Relaxed structures: LiIrGa2

In LiIrGa2, every Ir atom was replaced by Ru, Rh or Pt. Each began in the structure of LiIrGa2, and the atoms and the lattice relaxed within its symmetry.

LiIrGa2 (Fm-3m), relaxed in PBEsol (Quantum ESPRESSO):
{"group": "Fm-3m", "cell": {"a": 6.01}, "sites": [["Ga", "8c", 0.25, 0.25, 0.25], ["Ir", "4a", 0, 0, 0], ["Li", "4b", 0, 0, 0.5]]}

LiIrGa2 (Fm-3m), relaxed in PW91 (VASP):
{"group": "Fm-3m", "cell": {"a": 6.105}, "sites": [["Ga", "8c", 0.25, 0.25, 0.25], ["Ir", "4a", 0, 0, 0], ["Li", "4b", 0, 0, 0.5]]}

LiRuGa2 (Fm-3m), relaxed in PBEsol (Quantum ESPRESSO):
{"group": "Fm-3m", "cell": {"a": 5.981}, "sites": [["Ga", "8c", 0.25, 0.25, 0.25], ["Li", "4b", 0, 0, 0.5], ["Ru", "4a", 0, 0, 0]]}

LiRuGa2 (Fm-3m), relaxed in PW91 (VASP):
{"group": "Fm-3m", "cell": {"a": 6.073}, "sites": [["Ga", "8c", 0.25, 0.25, 0.25], ["Li", "4b", 0, 0, 0.5], ["Ru", "4a", 0, 0, 0]]}

LiRhGa2 (Fm-3m), relaxed in PBEsol (Quantum ESPRESSO):
{"group": "Fm-3m", "cell": {"a": 5.98}, "sites": [["Ga", "8c", 0.25, 0.25, 0.25], ["Li", "4b", 0, 0, 0.5], ["Rh", "4a", 0, 0, 0]]}

LiRhGa2 (Fm-3m), relaxed in PW91 (VASP):
{"group": "Fm-3m", "cell": {"a": 6.087}, "sites": [["Ga", "8c", 0.25, 0.25, 0.25], ["Li", "4b", 0, 0, 0.5], ["Rh", "4a", 0, 0, 0]]}

LiPtGa2 (Fm-3m), relaxed in PBEsol (Quantum ESPRESSO):
{"group": "Fm-3m", "cell": {"a": 6.083}, "sites": [["Ga", "8c", 0.25, 0.25, 0.25], ["Li", "4b", 0, 0, 0.5], ["Pt", "4a", 0, 0, 0]]}

LiPtGa2 (Fm-3m), relaxed in PW91 (VASP):
{"group": "Fm-3m", "cell": {"a": 6.191}, "sites": [["Ga", "8c", 0.25, 0.25, 0.25], ["Li", "4b", 0, 0, 0.5], ["Pt", "4a", 0, 0, 0]]}

LiPtGa2 (Fm-3m), relaxed in r2SCAN (VASP):
{"group": "Fm-3m", "cell": {"a": 6.104}, "sites": [["Ga", "8c", 0.25, 0.25, 0.25], ["Li", "4b", 0, 0, 0.5], ["Pt", "4a", 0, 0, 0]]}
